Relaxed structures: InB6N4As3

Biaxial strain was applied to InB6N4As3 in the (010) plane. Positive strain is tensile. Indices refer to the conventional cell of the ordered crystal (Imm2). The atoms and the rest of the lattice relaxed, so that the only stress is the imposed one.

InB6N4As3 (Imm2), -0.8% biaxial strain in the (010) plane, relaxed in r2SCAN (VASP):
{"group": "Imm2", "cell": {"a": 3.02, "b": 3.062, "c": 30.787}, "sites": [["As", "2b", 0, 0.5, 0.1742], ["As", "2b", 0, 0.5, 0.5936], ["As", "2b", 0, 0.5, 0.9045], ["B", "2a", 0, 0, 0.1342], ["B", "2a", 0, 0, 0.4458], ["B", "2a", 0, 0, 0.5524], ["B", "2a", 0, 0, 0.716], ["B", "2a", 0, 0, 0.8634], ["B", "2a", 0, 0, 0.9989], ["In", "2a", 0, 0, 0.2898], ["N", "2b", 0, 0.5, 0.0251], ["N", "2b", 0, 0.5, 0.3376], ["N", "2b", 0, 0.5, 0.4733], ["N", "2b", 0, 0.5, 0.7412]]}

InB6N4As3 (Imm2), -0.8% biaxial strain in the (010) plane, relaxed in PBEsol (VASP):
{"group": "Imm2", "cell": {"a": 2.993, "b": 3.046, "c": 30.864}, "sites": [["As", "2a", 0, 0, 0.174], ["As", "2a", 0, 0, 0.593], ["As", "2a", 0, 0, 0.9047], ["B", "2b", 0, 0.5, 0.134], ["B", "2b", 0, 0.5, 0.4465], ["B", "2b", 0, 0.5, 0.5514], ["B", "2b", 0, 0.5, 0.7169], ["B", "2b", 0, 0.5, 0.8632], ["B", "2b", 0, 0.5, 0.9988], ["In", "2b", 0, 0.5, 0.2902], ["N", "2a", 0, 0, 0.0248], ["N", "2a", 0, 0, 0.3382], ["N", "2a", 0, 0, 0.4734], ["N", "2a", 0, 0, 0.7409]]}

InB6N4As3 (Imm2), -1.6% biaxial strain in the (010) plane, relaxed in r2SCAN (VASP):
{"group": "Imm2", "cell": {"a": 2.996, "b": 3.073, "c": 30.538}, "sites": [["As", "2b", 0, 0.5, 0.1741], ["As", "2b", 0, 0.5, 0.5934], ["As", "2b", 0, 0.5, 0.9045], ["B", "2a", 0, 0, 0.1344], ["B", "2a", 0, 0, 0.446], ["B", "2a", 0, 0, 0.5522], ["B", "2a", 0, 0, 0.7163], ["B", "2a", 0, 0, 0.8634], ["B", "2a", 0, 0, 0.9988], ["In", "2a", 0, 0, 0.29], ["N", "2b", 0, 0.5, 0.025], ["N", "2b", 0, 0.5, 0.3376], ["N", "2b", 0, 0.5, 0.4733], ["N", "2b", 0, 0.5, 0.7411]]}

InB6N4As3 (Imm2), -1.6% biaxial strain in the (010) plane, relaxed in PBEsol (VASP):
{"group": "Imm2", "cell": {"a": 2.969, "b": 3.059, "c": 30.615}, "sites": [["As", "2a", 0, 0, 0.1739], ["As", "2a", 0, 0, 0.5928], ["As", "2a", 0, 0, 0.9047], ["B", "2b", 0, 0.5, 0.1342], ["B", "2b", 0, 0.5, 0.4467], ["B", "2b", 0, 0.5, 0.5513], ["B", "2b", 0, 0.5, 0.7171], ["B", "2b", 0, 0.5, 0.8632], ["B", "2b", 0, 0.5, 0.9986], ["In", "2b", 0, 0.5, 0.2903], ["N", "2a", 0, 0, 0.0247], ["N", "2a", 0, 0, 0.3382], ["N", "2a", 0, 0, 0.4734], ["N", "2a", 0, 0, 0.7408]]}

InB6N4As3 (Imm2), -2.4% biaxial strain in the (010) plane, relaxed in r2SCAN (VASP):
{"group": "Imm2", "cell": {"a": 2.971, "b": 3.086, "c": 30.29}, "sites": [["As", "2b", 0, 0.5, 0.174], ["As", "2b", 0, 0.5, 0.5932], ["As", "2b", 0, 0.5, 0.9044], ["B", "2a", 0, 0, 0.1345], ["B", "2a", 0, 0, 0.4461], ["B", "2a", 0, 0, 0.5521], ["B", "2a", 0, 0, 0.7165], ["B", "2a", 0, 0, 0.8634], ["B", "2a", 0, 0, 0.9986], ["In", "2a", 0, 0, 0.2902], ["N", "2b", 0, 0.5, 0.0249], ["N", "2b", 0, 0.5, 0.3376], ["N", "2b", 0, 0.5, 0.4734], ["N", "2b", 0, 0.5, 0.741]]}

InB6N4As3 (Imm2), -2.4% biaxial strain in the (010) plane, relaxed in PBEsol (VASP):
{"group": "Imm2", "cell": {"a": 2.944, "b": 3.073, "c": 30.366}, "sites": [["As", "2b", 0, 0.5, 0.1738], ["As", "2b", 0, 0.5, 0.5926], ["As", "2b", 0, 0.5, 0.9046], ["B", "2a", 0, 0, 0.1344], ["B", "2a", 0, 0, 0.4469], ["B", "2a", 0, 0, 0.5512], ["B", "2a", 0, 0, 0.7174], ["B", "2a", 0, 0, 0.8632], ["B", "2a", 0, 0, 0.9985], ["In", "2a", 0, 0, 0.2905], ["N", "2b", 0, 0.5, 0.0246], ["N", "2b", 0, 0.5, 0.3381], ["N", "2b", 0, 0.5, 0.4735], ["N", "2b", 0, 0.5, 0.7407]]}

InB6N4As3 (Imm2), -2.4% biaxial strain in the (010) plane, other dimensions held, relaxed in r2SCAN (VASP):
{"group": "Imm2", "cell": {"a": 2.971, "b": 3.051, "c": 30.29}, "sites": [["As", "2a", 0, 0, 0.174], ["As", "2a", 0, 0, 0.5933], ["As", "2a", 0, 0, 0.9045], ["B", "2b", 0, 0.5, 0.1343], ["B", "2b", 0, 0.5, 0.4462], ["B", "2b", 0, 0.5, 0.552], ["B", "2b", 0, 0.5, 0.7164], ["B", "2b", 0, 0.5, 0.8634], ["B", "2b", 0, 0.5, 0.9988], ["In", "2b", 0, 0.5, 0.29], ["N", "2a", 0, 0, 0.0249], ["N", "2a", 0, 0, 0.3378], ["N", "2a", 0, 0, 0.4734], ["N", "2a", 0, 0, 0.741]]}

InB6N4As3 (Imm2), -2.4% biaxial strain in the (010) plane, other dimensions held, relaxed in PBEsol (VASP):
{"group": "Imm2", "cell": {"a": 2.944, "b": 3.034, "c": 30.366}, "sites": [["As", "2b", 0, 0.5, 0.1739], ["As", "2b", 0, 0.5, 0.5927], ["As", "2b", 0, 0.5, 0.9048], ["B", "2a", 0, 0, 0.1342], ["B", "2a", 0, 0, 0.4469], ["B", "2a", 0, 0, 0.5511], ["B", "2a", 0, 0, 0.7173], ["B", "2a", 0, 0, 0.8632], ["B", "2a", 0, 0, 0.9986], ["In", "2a", 0, 0, 0.2903], ["N", "2b", 0, 0.5, 0.0246], ["N", "2b", 0, 0.5, 0.3383], ["N", "2b", 0, 0.5, 0.4735], ["N", "2b", 0, 0.5, 0.7407]]}
